Computed properties of LiCa2AgBr6 (R3)

This crystal was modelled from LiCa2AgCl6 (R3) by replacing Cl by Br.

How was it computed?
The geometry is from r2SCAN (our DFT code, 500 eV cutoff) under symmetry constraints. Single-point runs followed with the hybrid HSE06 (our DFT code). Values from PBEsol (our DFT code) follow a separate relaxation.

Computing times, on virtual CPUs of a shared AMD EPYC server
Method | k-points | One run
r2SCAN (our DFT code) | 4×4×4 | 42 s on 1 CPU
PBEsol (our DFT code) | 4×4×4 | 23 s on 1 CPU
r2SCAN+D4 (our DFT code) | 4×4×4 | 24 s on 1 CPU
HSE06 (our DFT code) | 3×3×3 | 61 s on 1 CPU
PBEsol0+SOC (our DFT code) | 3×3×3 | 2.9 min on 4 CPUs
HSE06+BSE (VASP) | 4×4×4 | not given
One run is the wall time to compute the 10-atom cell from scratch, at fixed geometry with those k-points, plus any analysis of its bands, orbitals and charges, which differs between methods. The time of a method with +BSE in its name includes its semilocal bands and screening, but not the run whose gap it borrows.

The formation energy's elemental references include the Br2 molecule.

Where are the atoms?
The crystal is trigonal (R3). Its primitive cell in POSCAR format:
LiCa2AgBr6
1.0
3.5685 2.0603 6.5557
-3.5685 2.0603 6.5557
0 -4.1206 6.5557
Li Br Ca Ag
1 6 2 1
Direct
0.9972 0.9972 0.9972
0.0876 0.3826 0.7286
0.3826 0.7286 0.0876
0.7286 0.0876 0.3826
0.8972 0.5967 0.2131
0.5967 0.2131 0.8972
0.2131 0.8972 0.5967
0.8049 0.8049 0.8049
0.308 0.308 0.308
0.498 0.498 0.498

Li has 6 Br at 2.70 to 2.89 Å; Ca has 6 Br at 2.88 to 2.92 Å; Ag has 6 Br at 2.82 to 3.00 Å.

What does the calculation predict?
Property | r2SCAN | HSE06 | PBEsol
Band gap (eV) | 3.91 | 4.63 | 3.17
Formation energy (eV/atom) | −1.920 | n/a | −1.711
Volume per atom (Å³) | 28.92 | n/a | 27.73
Mean static permittivity | 8.6 | n/a | 8.8
Bulk modulus (GPa) | n/a | n/a | 29
Harmonic-mean electron mass (m_e) | 0.406 | n/a | 0.354

In r2SCAN the gap is nearly direct; the valence edge is mainly Br p and Ag d; the conduction edge is mainly Ag s, Ca s and Br s. Excitons were added by the Bethe-Salpeter equation (HSE06+BSE, in VASP), on PBEsol bands moved rigidly to the gap of HSE06. In tests, such excitons' binding energies lay up to 35% above those of published calculations. The ions are held still. In a polar crystal their screening weakens the real binding, at times severalfold if it is well under 1 eV. The equation's k-mesh and limited bands can put its refractive index 5% off, or 10% near the absorption edge. HSE06's gap is often 1 to 3 eV too narrow in a wide-gap crystal, and about 1 eV in a thin film, which puts the excitons too low by as much, and an index up to 15% too high. In HSE06+BSE, the lowest direct exciton's binding energy is 0.83 eV, the lowest bright exciton's energy is 3.82 eV and the mean refractive index at 589 nm is 2.02. The binding energy counts from the smallest direct gap, and that exciton is bright.

What is known of its stability?
At 0 K, r2SCAN finds no imaginary vibration at the zone centre.